Computed properties of TaRuPtTi (P4mm)

TaRuPtTi was derived from TaRuPtAl (P4mm; itself made from RuAl by substitution) by replacing Al by Ti.

How was it computed?
We optimised the atoms and lattice with plane-wave r2SCAN, keeping the symmetry. For comparison we relaxed it with PBEsol.

Computing times, on virtual CPUs of a shared Intel Xeon (Granite Rapids) server
Method | k-points | One run
r2SCAN | 13×13×6 | 1.9 min on 1 CPU
PBEsol | 13×13×6 | 40 s on 1 CPU
One run is the wall time to compute the 4-atom cell from scratch, at fixed geometry with those k-points, plus any analysis of its bands, orbitals and charges, which differs between methods.

The plasma energy is the unscreened one, from the bands' slopes on the Fermi surface, which was sampled on a fine grid of its own, and not on the k-mesh. It is not the plasmon's energy, which is shifted by transitions between bands. Among metals that have been measured, Drude fits to optical data mostly come within 10% of such values for simple and noble metals. They are up to about 40% lower for transition metals and their compounds, and lower still for strongly correlated ones. The mean over directions is a root mean square, and can be far from the value in any one direction: here the values in the basal plane and along c differ by a factor of up to 1.9. Spin-orbit coupling can matter with Pt and Ta: in tests on metals with 5d elements, it lowered the plasma energy by 5% typically and 17% at most. The product ρλ of resistivity and mean free path follows from the Fermi surface alone, which was sampled on a fine grid of its own, and not on the k-mesh. It assumes one mean free path λ for all electrons, and gives neither ρ nor λ by itself. The smaller it is, the less resistivity a thin film's or wire's surfaces add. As a guide to real films it is rough: among metals that have been measured, fits to resistivity against thickness match it for some, and are larger for most, at times tenfold. The mean over directions is a harmonic one, and can be far from the value in any one direction: here the values in the basal plane and along c differ by a factor of up to 3.7. Spin-orbit coupling can matter with Pt and Ta: in tests on W and Pt, it raised ρλ by 10 to 25%.

Where are the atoms?
The crystal is tetragonal (P4mm). Its primitive cell in POSCAR format:
TaRuPtTi
1.0
2.9439 0 0
0 2.9439 0
0 0 7.1536
Ti Ru Ta Pt
1 1 1 1
Direct
0 0 0.9811
0.5 0.5 0.7753
0 0 0.5151
0.5 0.5 0.2285

What does the calculation predict?
Method | Formation energy (eV/atom) | Volume per atom (Å³) | Drude plasma energy (mean over directions), in eV | Resistivity times mean free path, ρλ (mean over directions), in 10⁻¹⁶ Ω m²
r2SCAN | −0.658 | 15.50 | 3.92 | 15.5
PBEsol | −0.603 | 15.23 | 3.87 | 15.7

It has no band gap in r2SCAN, and the states at the Fermi level are mainly Ta d and Ti d.

What is known of its stability?
At 0 K, the machine-learned potential PET-OMat-S finds no imaginary vibration in a supercell of 64 atoms.